Relaxed structures from a DFT study of In on Si's site in Si3N4 (P31c)

They can include metastable forms and reference structures, such as a clean host or a free molecule. Learned potentials proposed many of the starting structures, and made any amorphous part.

A periodic cell (InN48Si35, charge -3), relaxed in r2SCAN:
84
Lattice="3.8763 -6.7139 5.6197 -7.7525 0 5.6197 -3.8763 -6.7139 -5.6197" pbc="T T T"
N -3.873 -6.744 -3.984
N -2.657 -8.888 -2.642
N -6.33 -6.741 -2.597
N -2.606 -4.65 -2.599
N -1.577 -11.144 -1.34
N -5.098 -9.313 -1.346
N -8.807 -6.405 -1.309
N -1.039 -6.422 -1.262
N -1.163 -2.611 -1.287
Si -3.547 -8.516 -1.203
N -3.837 -6.827 -1.185
N -5.39 -4.613 -1.205
Si -5.474 -6.28 -1.128
Si -2.583 -5.629 -1.14
Si -6.242 -9.59 -0.07
Si -1.349 -10.036 -0.007
Si -8.05 -7.294 -0.043
Si -0.227 -7.269 0.043
Si -2.321 -2.879 -0.019
N -2.702 -9.082 0.093
N -6.445 -6.789 0.177
N -2.662 -4.552 0.193
N -1.123 -10.872 1.53
N -5.71 -9.004 1.456
N -8.815 -7.029 1.514
N -0.958 -6.997 1.537
N -4.175 -6.455 1.497
N -5.046 -3.857 1.469
N -1.656 -2.318 1.494
Si 0.339 -11.765 1.631
Si -10.326 -7.87 1.624
Si -5.616 -7.262 1.616
Si -3.68 -4.894 1.579
Si -1.631 -0.587 1.631
In -2.845 -8.026 1.887
N -7.758 -4.473 2.486
N 0.017 -4.473 2.514
N -3.78 -11.16 2.551
Si -6.177 -3.767 2.735
Si -4.08 -12.841 2.811
Si -5.047 -9.961 2.78
Si -8.015 -6.166 2.82
Si -0.211 -6.177 2.787
Si 1.601 -3.847 2.789
Si -1.362 -3.456 2.77
Si -9.11 -3.448 2.814
Si -2.149 -10.66 2.942
N -6.414 -11.258 2.975
N -6.417 -6.753 3.046
N 1.444 -6.686 3.025
N -2.657 -4.585 2.969
N -6.555 -2.099 3.053
N -2.056 -9.152 3.732
N -1.011 -6.35 4.342
N -5.594 -4.417 4.281
Si -6.427 -12.252 4.393
N -5.054 -9.356 4.42
Si -3.542 -8.469 4.367
N -3.868 -6.706 4.415
Si -5.506 -6.163 4.401
Si 2.277 -6.137 4.431
Si -2.576 -5.58 4.395
Si -7.448 -1.69 4.447
N -3.951 -2.255 5.208
N -7.763 -8.965 5.337
N 0.039 -8.877 5.32
Si -1.442 -9.831 5.384
Si -6.196 -9.609 5.649
Si -0.211 -7.215 5.617
Si -5.26 -3.308 5.568
N -6.537 -11.309 5.832
N -6.303 -6.746 5.813
N 1.442 -6.688 5.835
N -2.691 -4.563 5.778
N -6.53 -2.139 5.822
N -2.755 -8.777 5.934
N -1.026 -6.964 7.149
N -5.026 -4.09 7.112
N -5.599 -9.022 7.188
Si -5.493 -7.278 7.248
Si -2.564 -7.802 7.278
N -3.872 -6.662 7.291
Si -3.516 -4.967 7.251
N -3.852 -6.703 10.077

A periodic cell (InN48Si35, charge -2, atomic moments summing to 0.5 μB), relaxed in r2SCAN:
84
Lattice="3.8763 -6.7139 5.6197 -7.7525 0 5.6197 -3.8763 -6.7139 -5.6197" pbc="T T T"
N -3.877 -6.739 -3.982
N -2.646 -8.869 -2.624
N -6.328 -6.721 -2.601
N -2.612 -4.642 -2.6
N -1.58 -11.141 -1.333
N -5.097 -9.303 -1.34
N -8.799 -6.407 -1.307
N -1.034 -6.413 -1.271
N -1.171 -2.611 -1.292
Si -3.55 -8.501 -1.19
N -3.841 -6.806 -1.169
N -5.44 -4.577 -1.222
Si -5.477 -6.26 -1.133
Si -2.575 -5.622 -1.145
Si -6.224 -9.592 -0.054
Si -1.355 -10.03 -0.008
Si -8.033 -7.291 -0.035
Si -0.199 -7.254 0.015
Si -2.335 -2.879 -0.029
N -2.714 -9.077 0.118
N -6.417 -6.796 0.186
N -2.676 -4.553 0.193
N -1.136 -10.86 1.535
N -5.654 -9.023 1.485
N -8.812 -7.02 1.51
N -0.9 -6.951 1.514
N -5.048 -3.885 1.467
N -1.681 -2.316 1.492
Si 0.33 -11.757 1.634
Si -10.322 -7.862 1.63
Si -5.595 -7.277 1.628
N -4.139 -6.484 1.558
Si -3.668 -4.904 1.59
Si -1.634 -0.585 1.626
In -2.708 -7.936 1.857
N -3.82 -11.163 2.534
N -7.755 -4.471 2.483
N 0.021 -4.45 2.524
Si -6.177 -3.776 2.743
Si -4.082 -12.855 2.805
Si -5.16 -10.074 2.792
Si -8.011 -6.162 2.812
Si -0.184 -6.148 2.787
Si 1.605 -3.832 2.798
Si -9.111 -3.449 2.807
Si -1.366 -3.445 2.774
Si -2.198 -10.653 2.914
N -6.457 -11.286 2.988
N -6.412 -6.753 3.041
N 1.457 -6.679 3.02
N -2.653 -4.585 2.976
N -6.545 -2.107 3.062
N -2.19 -9.098 3.613
N -1.007 -6.355 4.329
N -5.575 -4.419 4.28
Si -6.433 -12.28 4.415
N -5.057 -9.347 4.377
N -3.857 -6.724 4.407
Si -5.497 -6.16 4.391
Si 2.279 -6.136 4.432
Si -2.564 -5.581 4.397
Si -3.558 -8.46 4.458
Si -7.45 -1.703 4.455
N -3.936 -2.257 5.242
N -7.768 -8.957 5.328
N 0.01 -8.89 5.276
Si -1.441 -9.861 5.418
Si -6.203 -9.604 5.635
Si -0.212 -7.223 5.603
Si -5.257 -3.307 5.575
N -6.541 -11.304 5.829
N -6.278 -6.755 5.797
N 1.437 -6.7 5.827
N -2.682 -4.572 5.789
N -6.53 -2.143 5.831
N -2.744 -8.804 5.947
N -1.021 -6.983 7.143
N -5.031 -4.099 7.115
N -5.591 -9.026 7.17
Si -5.493 -7.285 7.245
Si -3.54 -4.989 7.239
Si -2.555 -7.812 7.295
N -3.867 -6.682 7.281
N -3.854 -6.716 10.082

A periodic cell (InN48Si35, charge -3), relaxed in r2SCAN:
84
Lattice="3.8763 -6.7139 5.6197 -7.7525 0 5.6197 -3.8763 -6.7139 -5.6197" pbc="T T T"
N -3.837 -6.708 -3.999
N -2.672 -8.842 -2.612
N -6.326 -6.696 -2.585
N -2.624 -4.555 -2.624
N -1.528 -11.273 -1.47
N -5.066 -9.213 -1.339
N -8.782 -6.411 -1.251
N -1.022 -6.33 -1.283
N -1.128 -2.635 -1.297
Si -3.536 -8.327 -1.179
N -3.873 -6.622 -1.222
Si -5.496 -6.098 -1.165
Si -2.547 -5.526 -1.194
N -5.582 -4.368 -1.149
Si -6.127 -9.593 -0.011
Si -7.949 -7.255 0.007
Si -0.216 -7.3 -0.04
Si -2.282 -2.845 -0.006
Si -5.209 -3.222 0.055
In -3.098 -10.9 0.189
N -2.768 -8.675 0.225
N -6.304 -6.728 0.225
N -2.664 -4.532 0.213
N -8.746 -7.024 1.54
N -1.028 -6.975 1.502
N -1.645 -2.309 1.526
Si 0.237 -11.668 1.618
N -5.568 -9.017 1.557
Si -10.291 -7.832 1.638
Si -2.541 -7.818 1.611
N -4.996 -4.044 1.567
Si -1.585 -0.566 1.64
N -1.252 -10.948 1.702
Si -5.477 -7.271 1.657
N -3.87 -6.656 1.694
Si -3.533 -4.981 1.65
N -7.731 -4.458 2.467
N 0.037 -4.477 2.515
N -3.852 -11.153 2.711
Si -0.203 -6.184 2.787
Si -7.965 -6.144 2.818
Si -6.166 -3.81 2.805
Si 1.644 -3.828 2.84
Si -9.1 -3.424 2.758
Si -1.299 -3.422 2.81
Si -4.086 -12.853 2.857
Si -2.244 -10.493 2.93
Si -5.222 -10.123 2.869
N -6.466 -11.324 3.013
N 1.381 -6.851 3.011
N -6.312 -6.646 3.027
N -2.598 -4.568 3.031
N -6.515 -2.125 3.018
N -2.642 -8.801 3.053
N -1.059 -6.47 4.297
Si 2.306 -6.199 4.337
N -5.544 -4.367 4.328
N -5.011 -9.306 4.37
Si -2.543 -5.582 4.442
Si -7.405 -1.721 4.449
Si -6.455 -12.281 4.471
Si -3.559 -8.388 4.462
N -3.874 -6.683 4.473
Si -5.505 -6.104 4.472
N -7.67 -8.83 5.129
N 0.011 -8.911 5.34
N -3.835 -2.218 5.295
Si -6.289 -9.56 5.576
Si -0.186 -7.197 5.615
Si -5.181 -3.251 5.604
N -6.54 -11.28 5.845
N 1.517 -6.833 5.776
N -2.685 -4.56 5.817
N -6.467 -2.112 5.826
N -2.614 -8.777 5.858
N -6.331 -6.604 5.87
N -5.53 -9.024 7.102
N -5.003 -4.039 7.122
Si -5.521 -7.298 7.219
N -1.005 -6.973 7.164
Si -2.548 -7.79 7.274
N -3.88 -6.687 7.274
Si -3.564 -4.981 7.268
N -3.824 -6.764 10.05

A periodic cell (InN48Si35, charge -2, atomic moments summing to 0.6 μB), relaxed in r2SCAN:
84
Lattice="3.8763 -6.7139 5.6197 -7.7525 0 5.6197 -3.8763 -6.7139 -5.6197" pbc="T T T"
N -3.848 -6.707 -3.999
N -2.681 -8.841 -2.61
N -6.331 -6.694 -2.582
N -2.62 -4.558 -2.614
N -1.591 -11.273 -1.461
N -5.039 -9.271 -1.313
N -8.773 -6.386 -1.257
N -1.025 -6.345 -1.282
N -1.136 -2.623 -1.292
Si -3.547 -8.329 -1.183
N -3.88 -6.629 -1.219
Si -5.503 -6.103 -1.159
Si -2.545 -5.539 -1.191
N -5.61 -4.374 -1.147
Si -6.157 -9.577 -0.012
Si -0.212 -7.308 -0.04
Si -7.955 -7.246 0.007
Si -2.285 -2.873 -0.009
Si -5.218 -3.233 0.061
In -2.814 -10.808 0.24
N -2.789 -8.688 0.235
N -6.307 -6.734 0.224
N -2.665 -4.55 0.218
N -5.571 -9.017 1.547
N -8.754 -7.021 1.539
N -1.035 -6.988 1.504
N -1.66 -2.298 1.518
Si 0.266 -11.679 1.626
Si -10.296 -7.827 1.639
Si -2.548 -7.816 1.625
N -5 -4.048 1.57
Si -1.597 -0.556 1.643
N -1.217 -10.927 1.723
Si -5.483 -7.272 1.658
N -3.873 -6.662 1.696
Si -3.541 -4.986 1.655
N -7.732 -4.459 2.479
N 0.029 -4.477 2.492
N -3.843 -11.15 2.576
Si -4.088 -12.854 2.843
Si -5.227 -10.126 2.846
Si -0.204 -6.182 2.774
Si -7.965 -6.147 2.82
Si -6.169 -3.81 2.811
Si 1.626 -3.819 2.809
Si -9.097 -3.422 2.763
Si -1.307 -3.424 2.798
Si -2.238 -10.486 2.941
N -6.471 -11.324 3.015
N 1.379 -6.851 3.01
N -6.311 -6.652 3.028
N -2.6 -4.571 3.03
N -6.516 -2.121 3.022
N -2.638 -8.801 3.062
N -1.024 -6.411 4.323
Si 2.289 -6.215 4.336
N -5.543 -4.368 4.333
N -4.997 -9.336 4.359
Si -2.545 -5.575 4.444
Si -7.409 -1.718 4.447
Si -6.454 -12.281 4.472
Si -3.561 -8.392 4.47
N -3.871 -6.686 4.477
Si -5.506 -6.104 4.47
N -7.673 -8.846 5.134
N 0.011 -8.932 5.325
N -3.852 -2.211 5.283
Si -6.279 -9.567 5.576
Si -0.21 -7.243 5.611
Si -5.196 -3.247 5.602
N -6.538 -11.284 5.847
N 1.46 -6.75 5.805
N -2.652 -4.555 5.827
N -6.478 -2.107 5.829
N -2.609 -8.776 5.859
N -6.329 -6.616 5.867
N -5.525 -9.025 7.102
N -4.999 -4.041 7.121
Si -5.518 -7.302 7.218
N -1.009 -6.972 7.156
Si -2.553 -7.792 7.276
N -3.879 -6.684 7.274
Si -3.557 -4.982 7.263
N -3.837 -6.756 10.052

A periodic cell (InN96Si71, charge -1), relaxed in r2SCAN:
168
Lattice="0 13.4278 0 11.6288 6.7139 0 -3.8763 6.7139 -11.2395" pbc="T T T"
N -2.708 8.859 -11.019
N 1.255 11.329 -11.02
N 5.308 13.387 -11.048
N -2.434 13.521 -10.978
N 1.209 15.565 -11.029
N -2.621 17.999 -11.028
N 4.921 18.169 -10.995
N 1.417 20.125 -11.025
N 5.068 22.281 -11.023
N 2.717 9.359 -9.705
N -1.66 11.12 -9.712
N 2.856 13.129 -9.712
N -1.148 16.053 -9.717
N 2.161 17.83 -9.704
N -1.026 19.826 -9.709
N 6.721 19.834 -9.714
N 6.066 24.539 -9.716
Si 1.324 12.313 -9.596
Si -1.622 12.861 -9.601
Si 6.13 12.855 -9.609
N 0.011 13.434 -9.587
N 7.773 13.392 -9.603
Si 0.32 15.133 -9.6
Si -2.551 18.996 -9.608
Si 5.16 19.049 -9.596
Si 2.238 19.567 -9.596
Si 4.178 21.862 -9.59
Si 8.08 15.095 -9.55
N 6.625 15.911 -9.459
N 3.847 20.184 -9.55
N 0.014 8.946 -8.752
N 7.748 22.371 -8.753
N 3.873 15.671 -8.719
Si -2.308 16.306 -8.454
Si -0.227 7.26 -8.427
Si 1.574 9.608 -8.432
Si -1.333 9.984 -8.442
Si 3.661 13.98 -8.429
Si 5.448 16.312 -8.354
Si 2.522 16.706 -8.429
Si 7.528 20.68 -8.441
Si 6.403 23.413 -8.439
N -2.568 8.794 -8.203
N 1.209 11.294 -8.212
N -2.458 13.438 -8.213
N 5.294 13.427 -8.209
N 1.244 15.543 -8.211
N -2.666 17.991 -8.219
N 5.081 18.016 -8.2
N 1.412 20.154 -8.205
N 5.119 22.266 -8.21
N -1.023 7.006 -6.889
N 2.182 9.024 -6.901
N -1.162 10.8 -6.907
N 6.591 10.804 -6.906
N 2.843 13.725 -6.901
N -1.689 15.733 -6.929
N 2.71 17.525 -6.894
N 6.719 20.44 -6.909
Si 2.24 7.287 -6.786
Si 0.307 11.724 -6.792
Si 8.061 11.725 -6.803
N -0.005 13.425 -6.784
N 7.746 13.425 -6.796
Si -1.637 14 -6.797
Si 6.11 13.997 -6.781
Si 1.315 14.547 -6.789
Si 9.077 14.533 -6.782
N 5.994 15.723 -6.806
Si 4.185 18.44 -6.785
N 3.871 20.141 -6.771
Si 5.19 21.261 -6.794
N 0.007 17.903 -5.957
N 3.867 11.183 -5.942
N 7.738 17.88 -5.929
Si -1.348 16.874 -5.674
Si -0.219 6.153 -5.615
Si 2.518 10.151 -5.628
Si 5.441 10.534 -5.632
Si 3.645 12.868 -5.622
Si 6.38 16.856 -5.584
Si 1.57 17.242 -5.619
Si 9.317 17.225 -5.638
Si 7.515 19.572 -5.636
N 1.419 6.691 -5.395
N 5.079 8.845 -5.409
N 1.24 11.311 -5.408
N 9.002 11.316 -5.426
N 5.29 13.38 -5.401
N 8.95 15.544 -5.403
N 1.208 15.555 -5.402
N 5.101 18.016 -5.392
N 9.162 20.098 -5.424
N -1.181 16.041 -4.173
N -1.028 6.387 -4.08
N 2.712 9.324 -4.104
N 6.05 11.104 -4.098
N 2.834 13.117 -4.091
N 6.594 16.043 -4.058
N 2.172 17.82 -4.081
N 9.971 17.784 -4.127
N 6.692 19.823 -4.118
Si 2.235 6.127 -3.968
N 3.861 6.705 -3.974
Si 4.181 8.404 -3.989
Si 1.301 12.302 -3.981
Si 9.064 12.285 -3.982
Si 6.112 12.837 -3.975
N -0.027 13.418 -3.977
N 7.746 13.412 -3.988
Si 0.283 15.126 -3.985
Si 8.059 15.116 -3.974
Si 5.174 19.013 -3.984
Si 9.98 19.511 -4.013
N 7.701 8.906 -3.218
N 0.005 8.934 -3.135
N 3.869 15.661 -3.143
Si 9.272 9.553 -2.921
Si 7.513 7.22 -2.838
Si -0.224 7.251 -2.801
Si 1.574 9.59 -2.826
Si 6.384 9.961 -2.837
Si 3.637 13.979 -2.814
Si 5.435 16.318 -2.804
Si 2.517 16.687 -2.809
Si 10.283 16.681 -2.826
N 1.425 6.736 -2.581
N 5.098 8.816 -2.599
N 1.209 11.274 -2.606
N 8.925 11.252 -2.612
N 5.28 13.448 -2.597
N 1.231 15.53 -2.601
N 8.997 15.539 -2.601
N 5.09 18.007 -2.595
N 9.095 19.973 -2.632
N 9.92 8.795 -1.576
N 2.771 4.046 -1.275
N 6.721 7.018 -1.289
Si 9.976 7.161 -1.269
N 2.207 9.033 -1.3
N 6.565 10.796 -1.316
N 2.833 13.741 -1.275
N 10.596 13.765 -1.271
N 6.031 15.753 -1.266
N 10.475 17.497 -1.287
Si 4.2 5.007 -1.17
N 3.878 6.707 -1.164
Si 2.254 7.303 -1.161
Si 5.19 7.832 -1.174
Si 0.326 11.69 -1.172
Si 8.017 11.752 -1.189
N 0.002 13.373 -1.178
N 7.721 13.464 -1.219
Si 6.102 14.022 -1.175
Si 1.282 14.544 -1.165
Si 9.057 14.555 -1.17
N 0.175 4.632 -0.44
N 3.879 11.195 -0.325
N 7.751 17.902 -0.321
In 10.258 10.055 -0.064
Si 1.592 3.841 -0.012
Si 7.533 6.163 -0.009
Si 2.542 10.147 -0.015
Si 5.45 10.54 -0.012
Si 3.652 12.88 -0.006
Si 11.446 12.923 -0.004
Si 6.399 16.877 0.001
Si 9.323 17.249 -0.007

A periodic cell (InN96Si71, charge +1), relaxed in r2SCAN:
168
Lattice="0 13.4278 0 11.6288 6.7139 0 -3.8763 6.7139 -11.2395" pbc="T T T"
Si -2.182 10.552 -11.212
Si 2.529 23.591 -11.234
N -2.755 8.936 -11.06
N -2.42 13.082 -11.107
N 5.312 18.302 -11.099
N 1.271 11.338 -11.023
N 5.281 13.482 -11.031
N 1.222 15.56 -11.022
N -2.618 18.01 -11.029
N 1.393 20.112 -11.02
N 5.06 22.284 -11.027
In 5.065 16.043 -10.918
N 2.715 9.353 -9.703
N -1.577 11.055 -9.666
N 2.85 13.137 -9.716
N -1.164 16.026 -9.721
N 2.22 17.83 -9.726
N -1.033 19.826 -9.712
N 6.639 19.876 -9.666
N 6.061 24.559 -9.721
Si 1.317 12.306 -9.593
Si -1.615 12.773 -9.575
Si 6.139 12.865 -9.601
N -0.006 13.424 -9.599
N 7.761 13.443 -9.629
Si 0.31 15.118 -9.607
Si 8.042 15.171 -9.594
Si -2.567 19.021 -9.613
Si 2.213 19.575 -9.596
N 3.824 20.17 -9.565
Si 4.176 21.863 -9.589
N 6.599 16.022 -9.482
Si 5.135 19.075 -9.495
N 3.925 15.694 -8.851
N 7.743 22.386 -8.764
N 0.027 8.921 -8.726
Si -2.314 16.318 -8.451
Si 7.528 20.702 -8.451
Si -0.229 7.242 -8.423
Si 1.58 9.605 -8.421
Si -1.315 9.941 -8.399
Si 3.665 13.959 -8.436
Si 2.514 16.713 -8.436
Si 6.394 23.423 -8.436
Si 5.523 16.346 -8.261
N -2.601 8.8 -8.219
N 1.218 11.293 -8.207
N -2.463 13.439 -8.244
N 5.3 13.449 -8.21
N 1.264 15.533 -8.232
N -2.68 18.004 -8.231
N 5.051 18.009 -8.168
N 1.406 20.128 -8.195
N 5.114 22.266 -8.211
N -1.039 6.996 -6.898
N 2.192 9.021 -6.895
N -1.155 10.79 -6.888
N 6.583 10.807 -6.901
N 2.87 13.763 -6.905
N -1.692 15.732 -6.929
N 2.723 17.486 -6.894
N 6.725 20.453 -6.911
Si 2.236 7.289 -6.786
Si 0.312 11.716 -6.785
Si 8.057 11.721 -6.805
N 0 13.42 -6.8
N 7.74 13.421 -6.796
Si -1.634 13.999 -6.813
Si 6.112 13.983 -6.762
Si 1.315 14.545 -6.797
Si 9.064 14.531 -6.796
N 5.984 15.719 -6.754
N 3.869 20.144 -6.772
Si 5.192 21.27 -6.784
Si 4.163 18.447 -6.742
N 0.003 17.891 -5.952
N 3.867 11.182 -5.921
N 7.736 17.887 -5.924
Si -1.352 16.86 -5.654
Si -0.225 6.148 -5.628
Si 2.52 10.141 -5.611
Si 5.445 10.539 -5.613
Si 3.645 12.868 -5.612
Si 1.564 17.232 -5.617
Si 9.317 17.226 -5.631
Si 7.522 19.585 -5.64
Si 6.387 16.872 -5.545
N 1.416 6.679 -5.409
N 5.079 8.851 -5.397
N 1.246 11.306 -5.404
N 8.995 11.303 -5.43
N 5.29 13.373 -5.39
N 1.206 15.548 -5.414
N 8.941 15.544 -5.413
N 5.105 18.028 -5.378
N 9.172 20.098 -5.436
N -1.037 6.392 -4.101
N 2.701 9.314 -4.08
N 6.066 11.108 -4.069
N 2.829 13.117 -4.088
N -1.164 16.032 -4.136
N 2.19 17.817 -4.095
N 9.969 17.791 -4.121
N 6.704 19.841 -4.115
Si 2.235 6.124 -3.988
N 3.863 6.715 -3.966
Si 4.182 8.415 -3.974
Si 1.308 12.284 -3.973
Si 9.062 12.298 -4.014
Si 6.111 12.841 -3.963
N -0.012 13.409 -3.98
N 7.743 13.42 -3.979
Si 0.304 15.113 -3.996
Si 8.055 15.123 -3.986
N 6.593 16.045 -4.045
Si 5.183 19.031 -3.973
Si 9.995 19.517 -4.026
N 7.746 8.922 -3.19
N 3.882 15.654 -3.154
N -0.025 8.913 -3.085
Si 9.318 9.581 -2.872
Si -0.256 7.223 -2.795
Si 7.532 7.236 -2.846
Si 1.554 9.554 -2.799
Si 6.427 9.961 -2.825
Si 3.631 13.979 -2.814
Si 5.438 16.321 -2.797
Si 2.537 16.683 -2.824
Si 10.273 16.697 -2.818
N 1.395 6.707 -2.612
N 5.117 8.844 -2.587
N 1.212 11.251 -2.596
N 8.951 11.28 -2.631
N 5.269 13.434 -2.583
N 1.238 15.543 -2.615
N 8.962 15.584 -2.606
N 5.114 18.013 -2.595
N 9.127 20.017 -2.639
N 9.909 8.891 -1.435
N 2.81 4.02 -1.281
N 6.738 7.046 -1.286
Si 10.008 7.196 -1.291
N 10.458 13.687 -1.32
N 2.822 13.754 -1.272
N 6.029 15.753 -1.258
N 10.468 17.523 -1.283
Si 4.223 5.006 -1.178
N 3.888 6.705 -1.183
Si 2.231 7.21 -1.198
Si 5.186 7.838 -1.18
N 2.156 8.959 -1.25
N 6.696 10.738 -1.225
Si 0.331 11.699 -1.175
Si 8.095 11.806 -1.231
N 0.011 13.395 -1.188
N 7.688 13.469 -1.196
Si 6.066 14.025 -1.164
Si 1.28 14.58 -1.173
Si 8.99 14.6 -1.203
N 0.615 5.163 -0.255
N 3.876 11.178 -0.334
N 7.763 17.91 -0.32
Si 7.515 6.154 -0.016
Si 2.524 10.126 -0.013
Si 5.444 10.536 -0.006
Si 10.74 12.581 -0.04
Si 3.627 12.873 -0.011
Si 9.329 17.247 -0.007

A periodic cell (InN96Si71, charge -3), relaxed in r2SCAN:
168
Lattice="0 13.4278 0 11.6288 6.7139 0 -3.8763 6.7139 -11.2395" pbc="T T T"
Si 2.52 23.598 -11.223
Si 5.445 23.99 -11.234
N 5.376 13.275 -11.09
N -2.678 8.837 -11.004
N 1.245 11.328 -11.006
N -2.471 13.52 -10.971
N 1.17 15.558 -11.042
In 4.636 15.929 -11.035
N -2.608 17.997 -11.018
N 4.978 18.154 -11.011
N 1.433 20.118 -11.014
N 5.067 22.3 -11.013
N 2.712 9.349 -9.693
N -1.707 11.12 -9.732
N 2.86 13.144 -9.695
N -1.148 16.056 -9.697
N 2.168 17.815 -9.674
N -1.015 19.817 -9.704
N 6.725 19.831 -9.708
N 6.074 24.528 -9.693
Si 1.322 12.32 -9.592
Si -1.648 12.849 -9.618
Si 6.146 12.843 -9.602
N -0.001 13.429 -9.581
N 7.77 13.409 -9.604
Si 0.314 15.127 -9.597
Si 7.967 15.162 -9.623
Si -2.555 19.016 -9.609
Si 5.196 19.002 -9.619
Si 2.261 19.56 -9.588
Si 4.182 21.85 -9.587
N 6.477 15.879 -9.537
N 3.868 20.171 -9.533
N -0.008 8.954 -8.748
N 7.753 22.372 -8.734
Si -1.382 9.987 -8.476
N 3.87 15.677 -8.477
Si 7.531 20.673 -8.454
Si -0.229 7.267 -8.434
Si 1.557 9.607 -8.431
Si 3.655 13.968 -8.381
Si -2.308 16.313 -8.439
Si 2.508 16.714 -8.367
Si 6.404 23.405 -8.428
Si 5.493 16.327 -8.299
N -2.642 8.823 -8.232
N 1.211 11.296 -8.208
N -2.455 13.441 -8.208
N 5.287 13.407 -8.195
N 1.234 15.537 -8.197
N -2.668 18 -8.218
N 5.088 18.023 -8.169
N 1.413 20.164 -8.206
N 5.115 22.268 -8.199
N -1.037 7.026 -6.898
N 2.171 9.026 -6.896
N -1.17 10.796 -6.919
N 6.596 10.801 -6.896
N 2.814 13.681 -6.874
N -1.691 15.741 -6.908
N 2.681 17.578 -6.862
N 6.724 20.447 -6.905
Si 2.237 7.29 -6.782
Si 0.299 11.718 -6.794
Si 8.065 11.727 -6.799
N -0.012 13.421 -6.777
N 7.744 13.422 -6.793
Si -1.64 14.004 -6.796
Si 6.115 13.996 -6.776
Si 1.306 14.541 -6.774
Si 9.051 14.557 -6.815
N 6.054 15.724 -6.767
Si 4.185 18.453 -6.768
N 3.87 20.153 -6.752
Si 5.195 21.262 -6.789
N 3.872 11.173 -5.927
N -0.008 17.914 -5.944
N 7.743 17.896 -5.909
Si -0.233 6.17 -5.616
Si 2.516 10.148 -5.621
Si 5.452 10.532 -5.62
Si 3.644 12.855 -5.602
Si -1.356 16.875 -5.637
Si 6.393 16.869 -5.554
Si 9.322 17.23 -5.64
Si 1.554 17.258 -5.595
Si 7.52 19.589 -5.628
N 1.413 6.697 -5.392
N 5.091 8.845 -5.401
N 1.237 11.308 -5.405
N 8.998 11.322 -5.421
N 5.288 13.378 -5.395
N 8.946 15.55 -5.409
N 1.202 15.562 -5.397
N 5.107 18.027 -5.373
N 9.166 20.109 -5.417
N -1.163 2.631 -4.131
N -1.036 6.405 -4.084
N 2.721 9.322 -4.098
N 6.065 11.104 -4.095
N 2.839 13.107 -4.074
N 2.166 17.829 -4.065
N 9.98 17.79 -4.128
N 6.701 19.847 -4.111
Si 2.232 6.137 -3.958
N 3.865 6.715 -3.964
Si 4.198 8.411 -3.975
Si 1.301 12.298 -3.972
Si 9.062 12.288 -3.975
Si 6.116 12.839 -3.966
N -0.021 13.418 -3.982
N 7.746 13.423 -3.989
Si 0.289 15.131 -3.963
Si 8.066 15.123 -3.97
N 6.604 16.061 -4.031
Si 5.183 19.025 -3.96
Si 9.983 19.52 -4.005
N 0.008 8.934 -3.144
N 7.762 8.928 -3.114
N 3.877 15.667 -3.145
Si 7.534 7.231 -2.816
Si -0.233 7.251 -2.787
Si 1.578 9.577 -2.818
Si 9.374 9.58 -2.781
Si 6.425 9.985 -2.808
Si 3.637 13.988 -2.801
Si 5.434 16.325 -2.784
Si 2.52 16.693 -2.789
Si 10.293 16.686 -2.823
N 1.424 6.756 -2.584
N 5.127 8.825 -2.595
N 1.216 11.261 -2.605
N 8.929 11.278 -2.612
N 5.285 13.463 -2.595
N 1.271 15.502 -2.61
N 9.002 15.556 -2.6
N 5.077 18.01 -2.581
N 9.117 19.981 -2.619
N 10.07 8.842 -1.468
N 2.748 4.036 -1.26
N 6.671 6.933 -1.325
Si 10.05 7.203 -1.28
N 2.206 9.032 -1.289
N 6.543 10.905 -1.337
N 2.852 13.741 -1.264
N 10.595 13.782 -1.266
N 10.486 17.486 -1.28
Si 4.168 4.996 -1.151
N 3.858 6.703 -1.159
Si 5.182 7.814 -1.178
Si 0.34 11.678 -1.165
Si 8.075 11.79 -1.17
N 0.046 13.353 -1.191
N 7.736 13.497 -1.218
Si 6.113 14.022 -1.167
Si 9.072 14.575 -1.16
N 6.024 15.757 -1.248
Si 2.228 7.295 -1.135
Si 1.289 14.557 -1.144
N 0.077 4.572 -0.515
N 3.898 11.187 -0.302
N 7.742 17.914 -0.293
Si 1.449 3.838 -0.046
Si 7.548 6.2 -0.007
Si 2.557 10.143 -0.001
Si 5.486 10.528 -0.006
Si 11.403 12.805 -0.029
Si 3.666 12.874 0
